Relaxed structures: Cu2HgSnSe4

In Cu2HgSnSe4, one Cu atom in 8 was replaced by Mg or Pb. All runs used one cell of 32 atoms, in which the atoms and the lattice relaxed.

Cu2HgSnSe4 (I-42m), relaxed in r2SCAN+rVV10+SOC:
{"group": "I-42m", "cell": {"a": 5.828, "c": 11.412}, "sites": [["Cu", "4d", 0, 0.5, 0.25], ["Hg", "2a", 0, 0, 0], ["Se", "8i", 0.2437, 0.2437, 0.3582], ["Sn", "2b", 0, 0, 0.5]]}

Mg substituting for Cu in Cu2HgSnSe4 (I-42m), 1 in 8, relaxed in r2SCAN:
{"group": "I-4", "cell": {"a": 8.373, "c": 23.073}, "sites": [["Cu", "2a", 0, 0, 0], ["Cu", "2b", 0, 0, 0.5], ["Cu", "2c", 0, 0.5, 0.25], ["Cu", "4e", 0, 0, 0.2472], ["Cu", "4f", 0, 0.5, 0.0002], ["Hg", "8g", 0.2383, 0.7508, 0.1218], ["Mg", "2d", 0, 0.5, 0.75], ["Se", "8g", 0.0047, 0.2373, 0.6913], ["Se", "8g", 0.0064, 0.2511, 0.1965], ["Se", "8g", 0.0071, 0.7497, 0.9471], ["Se", "8g", 0.0072, 0.7501, 0.4469], ["Sn", "8g", 0.245, 0.2502, 0.1235]]}

Mg substituting for Cu in Cu2HgSnSe4 (I-42m), 1 in 8, relaxed in PBEsol:
{"group": "I-4", "cell": {"a": 8.298, "c": 22.967}, "sites": [["Cu", "2a", 0, 0, 0], ["Cu", "2b", 0, 0, 0.5], ["Cu", "2c", 0, 0.5, 0.25], ["Cu", "4e", 0, 0, 0.247], ["Cu", "4f", 0, 0.5, 0.5001], ["Hg", "8g", 0.2401, 0.7508, 0.1222], ["Mg", "2d", 0, 0.5, 0.75], ["Se", "8g", 0.0031, 0.2348, 0.6916], ["Se", "8g", 0.0035, 0.2513, 0.1971], ["Se", "8g", 0.0042, 0.75, 0.9478], ["Se", "8g", 0.0043, 0.7497, 0.4479], ["Sn", "8g", 0.2439, 0.2505, 0.1231]]}

Mg substituting for Cu in Cu2HgSnSe4 (I-42m), 1 in 8, relaxed in r2SCAN+rVV10+SOC:
{"group": "I-4", "cell": {"a": 8.313, "c": 22.968}, "sites": [["Cu", "2a", 0, 0, 0], ["Cu", "2b", 0, 0, 0.5], ["Cu", "2c", 0, 0.5, 0.25], ["Cu", "4e", 0, 0, 0.2472], ["Cu", "4f", 0, 0.5, 0.0001], ["Hg", "8g", 0.2386, 0.7507, 0.1218], ["Mg", "2d", 0, 0.5, 0.75], ["Se", "8g", 0.0033, 0.237, 0.6912], ["Se", "8g", 0.0049, 0.2512, 0.1965], ["Se", "8g", 0.0058, 0.7499, 0.4471], ["Se", "8g", 0.0058, 0.7498, 0.947], ["Sn", "8g", 0.2448, 0.2504, 0.1234]]}

Pb substituting for Cu in Cu2HgSnSe4 (I-42m), 1 in 8, relaxed in r2SCAN:
{"group": "I-4", "cell": {"a": 8.438, "c": 23.303}, "sites": [["Cu", "2a", 0, 0, 0], ["Cu", "2b", 0, 0, 0.5], ["Cu", "2c", 0, 0.5, 0.25], ["Cu", "4e", 0, 0, 0.2453], ["Cu", "4f", 0, 0.5, 0.504], ["Hg", "8g", 0.2316, 0.7485, 0.1195], ["Pb", "2d", 0, 0.5, 0.75], ["Se", "8g", 0.0048, 0.2111, 0.6825], ["Se", "8g", 0.0054, 0.7454, 0.4506], ["Se", "8g", 0.0077, 0.2521, 0.1961], ["Se", "8g", 0.0086, 0.7525, 0.9462], ["Sn", "8g", 0.2409, 0.2569, 0.1208]]}

Pb substituting for Cu in Cu2HgSnSe4 (I-42m), 1 in 8, relaxed in PBEsol:
{"group": "I-4", "cell": {"a": 8.358, "c": 23.182}, "sites": [["Cu", "2a", 0, 0, 0], ["Cu", "2b", 0, 0, 0.5], ["Cu", "2c", 0, 0.5, 0.25], ["Cu", "4e", 0, 0, 0.2445], ["Cu", "4f", 0, 0.5, 0.504], ["Hg", "8g", 0.2337, 0.7485, 0.1201], ["Pb", "2d", 0, 0.5, 0.75], ["Se", "8g", 0.003, 0.7457, 0.4513], ["Se", "8g", 0.0034, 0.2091, 0.6832], ["Se", "8g", 0.0048, 0.2526, 0.1967], ["Se", "8g", 0.0055, 0.7526, 0.947], ["Sn", "8g", 0.2401, 0.2565, 0.1206]]}

Pb substituting for Cu in Cu2HgSnSe4 (I-42m), 1 in 8, relaxed in r2SCAN+rVV10+SOC:
{"group": "I-4", "cell": {"a": 8.376, "c": 23.174}, "sites": [["Cu", "2a", 0, 0, 0], ["Cu", "2b", 0, 0, 0.5], ["Cu", "2c", 0, 0.5, 0.25], ["Cu", "4e", 0, 0, 0.2451], ["Cu", "4f", 0, 0.5, 0.5045], ["Hg", "8g", 0.2311, 0.7483, 0.1196], ["Pb", "2d", 0, 0.5, 0.75], ["Se", "8g", 0.0031, 0.2106, 0.6824], ["Se", "8g", 0.0041, 0.7452, 0.4507], ["Se", "8g", 0.0065, 0.2523, 0.1962], ["Se", "8g", 0.0073, 0.7528, 0.946], ["Sn", "8g", 0.2408, 0.2572, 0.1209]]}
